Lu2TaNbO8 (Immm)

This crystal was modelled from LuTaO4 (Cmmm; itself made from AlTaO4 by substitution) by replacing 50% of the Ta by Nb in an ordered pattern.

Method
The geometry is from r2SCAN (VASP, 520 eV cutoff) under symmetry constraints. Single-point runs followed with the hybrid HSE06@PBE (GPAW). Values from PBEsol (VASP) follow a separate relaxation.

Computing times, on virtual CPUs of a shared server
Method | k-points | One run
r2SCAN (VASP) | 5×5×5 | not given
PBEsol (VASP) | 5×5×5 | not given
HSE06@PBE (GPAW) | 3×3×3 | 6.4 min on 4 CPUs
One run is the wall time to compute the 12-atom cell from scratch, at fixed geometry with those k-points, plus any analysis of its bands, orbitals and charges, which differs between methods.

A machine-learned potential finds that this structure, once disturbed, distorts and gains at least 13 meV per atom. The HSE06@PBE k-mesh misses a band edge, which was reached by a step of 0.20 eV along the r2SCAN bands.

Structure
data_Lu2TaNbO8
_symmetry_space_group_name_H-M 'Immm'
_symmetry_Int_Tables_number 71
_cell_length_a 6.403
_cell_length_b 6.851
_cell_length_c 7.032
_cell_angle_alpha 90
_cell_angle_beta 90
_cell_angle_gamma 90
loop_
_atom_site_label
_atom_site_fract_x
_atom_site_fract_y
_atom_site_fract_z
O1 0 0.2829 0
O2 0 0.2151 0.5
O3 0.2513 0 0.1808
Lu1 0.2497 0 0.5
Nb1 0 0 0
Ta1 0.5 0 0

Properties
Band gap (eV): r2SCAN gives 2.79, HSE06@PBE gives 4.41, PBEsol gives 2.36
Formation energy (eV/atom): r2SCAN gives −3.395, PBEsol gives −3.168
Volume per atom (Å³): r2SCAN gives 12.85, PBEsol gives 12.72
Harmonic-mean electron mass (m_e): r2SCAN gives 1.049

In r2SCAN the gap is indirect; the valence edge is mainly O p; the conduction edge is mainly Nb d.

Stability
At 0 K, the machine-learned potential MACE-MPA-0 finds it unstable, with imaginary vibration at the zone centre (down to 148i cm⁻¹).